Relaxed structures: Cd2PI

Films of Cd2PI with (11-20) faces were cut to different thicknesses. Each has the bulk's composition, and bare surfaces. Indices refer to the conventional cell of the ordered crystal (P3m1). The in-plane lattice was held at the bulk's, and all atoms relaxed.

The (11-20) surface of Cd2PI (P3m1), 4.3 Å film, relaxed in PBEsol (VASP):
8
Lattice="7.5621 0 0 0 7.5323 0 0 0 15.1742" pbc="T T F"
P 4.65 1.098 6.068
I 1.144 6.271 6.679
Cd 6.946 0.985 6.871
Cd 4.276 6.71 7.547
Cd 4.276 2.944 7.627
Cd 6.946 4.751 8.303
I 1.144 2.505 8.495
P 4.65 4.864 9.106

The (11-20) surface of Cd2PI (P3m1), 6.5 Å film, relaxed in PBEsol (VASP):
12
Lattice="7.5621 0 0 0 7.5323 0 0 0 17.3483" pbc="T T F"
P 4.609 1.439 6.255
I 1.105 6.258 6.515
Cd 6.929 0.936 6.743
Cd 4.259 6.683 7.064
Cd 4.424 2.216 8.674
I 1.066 2.492 8.674
P 4.643 4.838 8.674
Cd 7.11 5.015 8.674
Cd 4.259 6.683 10.284
Cd 6.929 0.936 10.605
I 1.105 6.258 10.833
P 4.609 1.439 11.094

The (11-20) surface of Cd2PI (P3m1), 8.7 Å film, relaxed in PBEsol (VASP):
16
Lattice="7.5621 0 0 0 7.5323 0 0 0 19.5225" pbc="T T F"
P 4.597 1.345 6.123
I 1.116 6.258 6.611
Cd 6.908 0.93 6.723
Cd 4.26 6.756 7.3
Cd 4.413 2.427 8.394
I 1.046 2.484 8.598
Cd 7.067 5.003 8.637
P 4.622 4.927 8.886
P 4.622 1.16 10.636
Cd 7.067 1.237 10.885
I 1.046 6.251 10.925
Cd 4.413 6.193 11.129
Cd 4.26 2.99 12.223
Cd 6.908 4.696 12.8
I 1.116 2.491 12.911
P 4.597 5.111 13.4

The (11-20) surface of Cd2PI (P3m1), 10.9 Å film, relaxed in PBEsol (VASP):
20
Lattice="7.5621 0 0 0 7.5323 0 0 0 21.6966" pbc="T T F"
P 4.588 1.433 6.215
I 1.111 6.289 6.546
Cd 6.897 0.941 6.75
Cd 4.24 6.755 7.188
Cd 4.4 2.352 8.566
Cd 7.067 5.014 8.583
I 1.047 2.494 8.663
P 4.62 4.897 8.721
P 4.592 1.238 10.848
Cd 7.042 1.239 10.848
Cd 4.46 6.24 10.848
I 1.038 6.255 10.848
I 1.047 2.494 13.033
P 4.62 4.897 12.976
Cd 4.4 2.352 13.13
Cd 7.067 5.014 13.114
Cd 4.24 6.755 14.508
Cd 6.897 0.941 14.947
I 1.111 6.289 15.151
P 4.588 1.433 15.482
